Relaxed structures: Pt2InAs

In Pt2InAs, every Pt atom was replaced by Ni, Pd or Au. Each began in the structure of Pt2InAs, and the atoms and the lattice relaxed within its symmetry.

Ni2InAs (Pmn21), relaxed in LDA (VASP):
{"group": "Pmn2_1", "cell": {"a": 3.344, "b": 5.945, "c": 5.757}, "sites": [["As", "2a", 0, 0.4279, 0.0827], ["In", "2a", 0, 0.9605, 0.4096], ["Ni", "2a", 0, 0.3017, 0.6877], ["Ni", "2a", 0, 0.7151, 0.82]]}

Pd2InAs (Pmn21), relaxed in LDA (VASP):
{"group": "Pmn2_1", "cell": {"a": 3.544, "b": 6.184, "c": 6.215}, "sites": [["As", "2a", 0, 0.4264, 0.0782], ["In", "2a", 0, 0.9511, 0.417], ["Pd", "2a", 0, 0.287, 0.6894], ["Pd", "2a", 0, 0.7308, 0.8154]]}

Au2InAs (Pmn21), held on the lattice of Pt2InAs, relaxed in LDA (VASP):
{"group": "Pmn2_1", "cell": {"a": 3.696, "b": 6.235, "c": 6.06}, "sites": [["As", "2a", 0, 0.4104, 0.0822], ["Au", "2a", 0, 0.2899, 0.673], ["Au", "2a", 0, 0.7651, 0.8327], ["In", "2a", 0, 0.925, 0.4121]]}
